Computed properties of Hf2ZrTi3Nb3Pd3 (Cmm2)

This crystal was modelled from HfTiNbPd (P4mm) by replacing 33.3% of the Hf by Zr in an ordered pattern.

We optimised the atoms and lattice with plane-wave r2SCAN, keeping the symmetry. For comparison we relaxed it with the hybrid HSE06, PBEsol and the machine-learned potential PET-OMat-S.

Computing times, on virtual CPUs of a shared AMD EPYC server
Method | k-points | One run
r2SCAN | 7×5×7 | 2.6 min on 1 CPU
PBEsol | 7×5×7 | 2.1 min on 1 CPU
r2SCAN+rVV10 | 7×5×7 | 68 s on 2 CPUs
HSE06 | 7×5×7 | 87 s on 12 CPUs
PET-OMat-S | n/a | under 1 s on 1 CPU
One run is the wall time to compute the 12-atom cell from scratch, at fixed geometry with those k-points, plus any analysis of its bands, orbitals and charges, which differs between methods.

HSE06 tends to make a metal's bands too wide and its moments too large, so a GGA is often nearer to measurement. The density of states is a broadened average over interpolated bands, and can be 20% or more from the value at the Fermi level itself.

The crystal is orthorhombic (Cmm2). Its primitive cell in POSCAR format:
Hf2ZrTi3Nb3Pd3
1.0
-3.274 -3.274 0
0 0 -6.6161
6.547 -3.273 0
Ti Nb Pd Zr Hf
3 3 3 1 2
Direct
0 0.4972 0
0.3335 0.4976 0.6669
0.6665 0.4976 0.3331
0.5 0.7328 0
0.8328 0.7328 0.6657
0.1672 0.7328 0.3343
0.5 0.2561 0
0.832 0.2554 0.664
0.168 0.2554 0.336
0 0.0006 0
0.3327 0.0019 0.6655
0.6673 0.0019 0.3345

At 0 K, r2SCAN finds no imaginary vibration at the zone centre.

Property | Method and value
Formation energy (eV/atom) | r2SCAN gives −0.330, HSE06 gives −0.349, PBEsol gives −0.339, PET-OMat-S gives −0.336
Volume per atom (Å³) | r2SCAN gives 17.73, HSE06 gives 17.73, PBEsol gives 17.24, PET-OMat-S gives 17.93
Bulk modulus (GPa) | PBEsol gives 153, PET-OMat-S gives 138
Density of states within 0.4 eV of E_F (states/eV per atom) | r2SCAN gives 0.92, HSE06 gives 0.72, PBEsol gives 0.94
Shear modulus (GPa) | PBEsol gives 54, PET-OMat-S gives 41
Debye temperature from elasticity (K) | PBEsol gives 308, PET-OMat-S gives 271

It has no band gap in r2SCAN. It has none in HSE06 either.